Relaxed structures: HfZr3O8

In HfZr3O8, every O atom was replaced by S or Se. Each began in the structure of HfZr3O8, and the atoms and the lattice relaxed within its symmetry.

HfZr3O8 (R-3m), unstable to distortion according to a learned potential, relaxed in PBE (VASP):
{"group": "R-3m", "cell": {"a": 3.611, "c": 35.381}, "sites": [["Hf", "3a", 0, 0, 0], ["O", "6c", 0, 0, 0.0618], ["O", "6c", 0, 0, 0.1876], ["O", "6c", 0, 0, 0.313], ["O", "6c", 0, 0, 0.4372], ["Zr", "3b", 0, 0, 0.5], ["Zr", "6c", 0, 0, 0.2505]]}

HfZr3S8 (R-3m), unstable to distortion according to a learned potential, relaxed in PBE (VASP):
{"group": "R-3m", "cell": {"a": 4.422, "c": 43.285}, "sites": [["Hf", "3a", 0, 0, 0], ["S", "6c", 0, 0, 0.0617], ["S", "6c", 0, 0, 0.1877], ["S", "6c", 0, 0, 0.3133], ["S", "6c", 0, 0, 0.4372], ["Zr", "3b", 0, 0, 0.5], ["Zr", "6c", 0, 0, 0.2505]]}

HfZr3Se8 (R-3m), unstable to distortion according to a learned potential, relaxed in PBE (VASP):
{"group": "R-3m", "cell": {"a": 4.655, "c": 45.714}, "sites": [["Hf", "3a", 0, 0, 0], ["Se", "6c", 0, 0, 0.0616], ["Se", "6c", 0, 0, 0.1878], ["Se", "6c", 0, 0, 0.3133], ["Se", "6c", 0, 0, 0.4374], ["Zr", "3b", 0, 0, 0.5], ["Zr", "6c", 0, 0, 0.2505]]}
